Relaxed structures: InVO4

In InVO4, a fraction x of the V atoms was replaced by Nb. Every composition used one cell of 12 atoms with 2 of these sites, and the atoms and the lattice relaxed.

InVO4 (I41/a), relaxed in BEEF-vdW (VASP):
{"group": "I4_1/a", "origin": 2, "cell": {"a": 4.961, "c": 11.266}, "sites": [["In", "4b", 0, 0.25, 0.625], ["O", "16f", 0.1621, 0.4934, 0.7961], ["V", "4a", 0, 0.25, 0.125]]}

InVO4 (I41/a), relaxed in SCAN (VASP):
{"group": "I4_1/a", "origin": 2, "cell": {"a": 4.901, "c": 10.923}, "sites": [["In", "4b", 0, 0.25, 0.625], ["O", "16f", 0.1619, 0.4929, 0.7941], ["V", "4a", 0, 0.25, 0.125]]}

In2NbVO8 (I-4), relaxed in PBEsol (VASP):
{"group": "I-4", "cell": {"a": 4.996, "c": 10.74}, "sites": [["In", "2a", 0, 0, 0], ["In", "2c", 0, 0.5, 0.25], ["Nb", "2d", 0, 0.5, 0.75], ["O", "8g", 0.1772, 0.2207, 0.8354], ["O", "8g", 0.1914, 0.7786, 0.4132], ["V", "2b", 0, 0, 0.5]]}

In2NbVO8 (I-4), relaxed in BEEF-vdW (VASP):
{"group": "I-4", "cell": {"a": 5.057, "c": 11.086}, "sites": [["In", "2a", 0, 0, 0], ["In", "2c", 0, 0.5, 0.25], ["Nb", "2d", 0, 0.5, 0.75], ["O", "8g", 0.1746, 0.223, 0.8328], ["O", "8g", 0.1856, 0.7725, 0.4167], ["V", "2b", 0, 0, 0.5]]}

In2NbVO8 (I-4), relaxed in SCAN (VASP):
{"group": "I-4", "cell": {"a": 4.993, "c": 10.792}, "sites": [["In", "2a", 0, 0, 0], ["In", "2c", 0, 0.5, 0.25], ["Nb", "2d", 0, 0.5, 0.75], ["O", "8g", 0.1769, 0.2216, 0.8348], ["O", "8g", 0.1887, 0.7749, 0.4145], ["V", "2b", 0, 0, 0.5]]}

In2NbVO8 (I-4), relaxed in HSE06 (VASP):
{"group": "I-4", "cell": {"a": 4.981, "c": 10.861}, "sites": [["In", "2a", 0, 0, 0], ["In", "2c", 0, 0.5, 0.25], ["Nb", "2d", 0, 0.5, 0.75], ["O", "8g", 0.1758, 0.2213, 0.8333], ["O", "8g", 0.1881, 0.7759, 0.4163], ["V", "2b", 0, 0, 0.5]]}

InNbO4 (I41/a), unstable to distortion according to a learned potential, relaxed in r2SCAN (VASP):
{"group": "I4_1/a", "origin": 2, "cell": {"a": 5.063, "c": 10.8}, "sites": [["In", "4b", 0, 0.25, 0.625], ["Nb", "4a", 0, 0.25, 0.125], ["O", "16f", 0.2009, 0.4998, 0.7863]]}

InNbO4 (I41/a), unstable to distortion according to a learned potential, relaxed in PBEsol (VASP):
{"group": "I4_1/a", "origin": 2, "cell": {"a": 5.053, "c": 10.713}, "sites": [["In", "4b", 0, 0.25, 0.625], ["Nb", "4a", 0, 0.25, 0.125], ["O", "16f", 0.2031, 0.0015, 0.2151]]}

InNbO4 (I41/a), unstable to distortion according to a learned potential, relaxed in BEEF-vdW (VASP):
{"group": "I4_1/a", "origin": 2, "cell": {"a": 5.116, "c": 11.088}, "sites": [["In", "4b", 0, 0.25, 0.625], ["Nb", "4a", 0, 0.25, 0.125], ["O", "16f", 0.1971, 0.4989, 0.7891]]}

InNbO4 (I41/a), unstable to distortion according to a learned potential, relaxed in HSE06 (VASP):
{"group": "I4_1/a", "origin": 2, "cell": {"a": 5.041, "c": 10.843}, "sites": [["In", "4b", 0, 0.25, 0.625], ["Nb", "4a", 0, 0.25, 0.125], ["O", "16f", 0.2019, 0.0005, 0.212]]}
